Relaxed structures: W2Mo2S7Se

In W2Mo2S7Se, every W atom was replaced by Nb or Re. Each began in the structure of W2Mo2S7Se, and the atoms and the lattice relaxed within its symmetry.

Nb2Mo2S7Se (P3m1), relaxed in PBE+D3(BJ) (GPAW):
{"group": "P3m1", "cell": {"a": 3.24, "c": 23.998}, "sites": [["Mo", "1a", 0, 0, 0.6252], ["Mo", "1c", "2/3", "1/3", 0.38], ["Nb", "1a", 0, 0, 0.1231], ["Nb", "1c", "2/3", "1/3", 0.8742], ["S", "1a", 0, 0, 0.443], ["S", "1a", 0, 0, 0.808], ["S", "1a", 0, 0, 0.9401], ["S", "1c", "2/3", "1/3", 0.0573], ["S", "1c", "2/3", "1/3", 0.1893], ["S", "1c", "2/3", "1/3", 0.5615], ["S", "1c", "2/3", "1/3", 0.6893], ["Se", "1a", 0, 0, 0.309]]}

Re2Mo2S7Se (P3m1), unstable to distortion according to a learned potential, relaxed in PBE+D3(BJ) (GPAW):
{"group": "P3m1", "cell": {"a": 3.164, "c": 23.966}, "sites": [["Mo", "1a", 0, 0, 0.6282], ["Mo", "1c", "2/3", "1/3", 0.378], ["Re", "1a", 0, 0, 0.1202], ["Re", "1c", "2/3", "1/3", 0.8761], ["S", "1a", 0, 0, 0.4426], ["S", "1a", 0, 0, 0.8125], ["S", "1a", 0, 0, 0.942], ["S", "1c", "2/3", "1/3", 0.0543], ["S", "1c", "2/3", "1/3", 0.1839], ["S", "1c", "2/3", "1/3", 0.563], ["S", "1c", "2/3", "1/3", 0.6933], ["Se", "1a", 0, 0, 0.3059]]}
